Relaxed structures: InAlO3

In InAlO3, every In atom was replaced by Sc, Ga or La. Each began in the structure of InAlO3, and the atoms and the lattice relaxed within its symmetry.

ScAlO3 (R3m), relaxed in r2SCAN (VASP):
{"group": "R3m", "cell": {"a": 3.207, "c": 17.525}, "sites": [["Al", "3a", 0, 0, 0.3067], ["O", "3a", 0, 0, 0.1984], ["O", "3a", 0, 0, 0.4131], ["O", "3a", 0, 0, 0.969], ["Sc", "3a", 0, 0, 0.8098]]}

GaAlO3 (R3m), relaxed in r2SCAN (VASP):
{"group": "R3m", "cell": {"a": 3.066, "c": 17.539}, "sites": [["Al", "3a", 0, 0, 0.6937], ["Ga", "3a", 0, 0, 0.1934], ["O", "3a", 0, 0, 0.0276], ["O", "3a", 0, 0, 0.5842], ["O", "3a", 0, 0, 0.8041]]}

LaAlO3 (R3m), unstable to distortion according to a learned potential, relaxed in r2SCAN (VASP):
{"group": "R3m", "cell": {"a": 3.667, "c": 17.437}, "sites": [["Al", "3a", 0, 0, 0.3065], ["La", "3a", 0, 0, 0.8118], ["O", "3a", 0, 0, 0.204], ["O", "3a", 0, 0, 0.4084], ["O", "3a", 0, 0, 0.9663]]}

LaAlO3 (R3m), unstable to distortion according to a learned potential, relaxed in PBEsol (VASP):
{"group": "R3m", "cell": {"a": 3.656, "c": 17.375}, "sites": [["Al", "3a", 0, 0, 0.3065], ["La", "3a", 0, 0, 0.8121], ["O", "3a", 0, 0, 0.2032], ["O", "3a", 0, 0, 0.4094], ["O", "3a", 0, 0, 0.9658]]}

LaAlO3 (R3m), held on the lattice of InAlO3, relaxed in r2SCAN (VASP):
{"group": "R3m", "cell": {"a": 3.243, "c": 17.941}, "sites": [["Al", "3a", 0, 0, 0.6936], ["La", "3a", 0, 0, 0.1905], ["O", "3a", 0, 0, 0.0313], ["O", "3a", 0, 0, 0.5967], ["O", "3a", 0, 0, 0.7908]]}

LaAlO3 (R3m), held on the lattice of InAlO3, relaxed in PBEsol (VASP):
{"group": "R3m", "cell": {"a": 3.246, "c": 17.963}, "sites": [["Al", "3a", 0, 0, 0.6935], ["La", "3a", 0, 0, 0.1902], ["O", "3a", 0, 0, 0.032], ["O", "3a", 0, 0, 0.5961], ["O", "3a", 0, 0, 0.7913]]}
